Crystal record: YPbTe2 (P4/mmm)

This crystal was built from BiSe (Fm-3m) by replacing 50% of the Bi by Y in an ordered pattern, then replacing Bi by Pb, then replacing Se by Te.

Structure relaxed by PBEsol in the program VASP. Relaxed separately: the machine-learned potential MACE-MPA-0 and PBE (GPAW).

Computing times, on virtual CPUs of a shared server
Method | k-points | One run
PBEsol (VASP) | 10×10×7 | not given
PBE (GPAW) | 10×10×7 | 2.5 min on 2 CPUs
r2SCAN (GPAW) | 10×10×7 | 2.5 min on 4 CPUs
MACE-MPA-0 | n/a | under 1 s on 1 CPU
One run is the wall time to compute the 4-atom cell from scratch, at fixed geometry with those k-points, plus any analysis of its bands, orbitals and charges, which differs between methods.

A machine-learned potential finds that this structure, once disturbed, distorts and gains at least 20 meV per atom. The density of states is a broadened average over interpolated bands, and can be 20% or more from the value at the Fermi level itself. The Fermi velocity is from interpolated bands, which at times puts it 10 to 20% too low.

The crystal is tetragonal (P4/mmm). Its primitive cell in POSCAR format:
YPbTe2
1.0
3.1375 3.1375 0
-3.1375 3.1375 0
0 0 6.2852
Te Y Pb
2 1 1
Direct
0 0 0.5
0.5 0.5 0
0 0 0
0.5 0.5 0.5

At 0 K, PBEsol finds almost no stiffness against one strain.

Formation energy (eV/atom): PBEsol gives −0.791, MACE-MPA-0 gives −0.837, PBE gives −0.783
Volume per atom (Å³): PBEsol gives 30.94, MACE-MPA-0 gives 32.50, PBE gives 32.40
Bulk modulus (GPa): MACE-MPA-0 gives 46
Density of states at E_F (states/eV per atom): PBEsol gives 0.64, PBE gives 0.69
Highest phonon at Γ (cm⁻¹): PBEsol gives 138, MACE-MPA-0 gives 117
Mean Fermi velocity (10⁵ m/s): PBEsol gives 5.2, PBE gives 4.9

It has no band gap in PBEsol, and the states at the Fermi level are mainly Y d and Pb p. With 13×13×9 k-points in place of 10×10×7, PBEsol gives a mean Fermi velocity of 5.9 × 10⁵ m/s.